Computed properties of MgMoSe4 (P2/c)

This crystal was built from MgMoO4 (P2/c) by replacing O by Se.

How was it computed?
r2SCAN: meta-GGA DFT (VASP), gave the structure
PBEsol: plane-wave DFT (VASP), relaxed for itself
PET-MAD-S 1.6: machine-learned potential, relaxed for itself
TASK: meta-GGA DFT (VASP), at the r2SCAN geometry

Computing times, on virtual CPUs of a shared AMD EPYC server
Method | k-points | One run
r2SCAN (VASP) | 5×4×5 | not given
r2SCAN (GPAW) | 5×4×5 | 9.9 min on 8 CPUs
PBEsol (VASP) | 5×4×5 | not given
r2SCAN+rVV10 (VASP) | 5×4×5 | not given
TASK (VASP) | 5×4×5 | not given
MN12-SX (VASP) | 3×2×3 | not given
HSE06 (VASP) | 3×2×3 | not given
PET-MAD-S 1.6 | n/a | under 1 s on 1 CPU
One run is the wall time to compute the 12-atom cell from scratch, at fixed geometry with those k-points, plus any analysis of its bands, orbitals and charges, which differs between methods.

TASK is a meta-GGA for band gaps, whose exchange depends strongly on the kinetic energy density, with LDA correlation. The density of states is a broadened average over interpolated bands, and can be 20% or more from the value at the Fermi level itself.

Where are the atoms?
The crystal is monoclinic (P2/c). Its primitive cell in extended XYZ format, in Å:
12
Lattice="5.8752 0 0.0102 0 7.6495 0 0.006 0 6.2941" pbc="T T T"
Se 1.39 0.941 0.678
Se 4.492 6.708 5.627
Se 4.489 0.941 2.48
Se 1.393 6.708 3.825
Se 1.61 3.116 3.599
Se 4.271 4.534 2.706
Se 4.274 3.116 5.853
Se 1.607 4.534 0.452
Mg 0.005 1.325 4.721
Mg 0.002 6.325 1.574
Mo 2.942 5.172 4.726
Mo 2.939 2.477 1.579

What does the calculation predict?
Property | r2SCAN | PBEsol | PET-MAD-S 1.6 | TASK
Formation energy (eV/atom) | −0.555 | −0.440 | n/a | n/a
Volume per atom (Å³) | 23.57 | 22.80 | 23.29 | n/a
Density of states within 0.4 eV of E_F (states/eV per atom) | 0.36 | 0.47 | n/a | 0.28

It has no band gap in r2SCAN, and the states at the Fermi level are mainly Se p and Mo d.

What is known of its stability?
At 0 K, PET-MAD-S 1.6 finds almost no stiffness against one strain.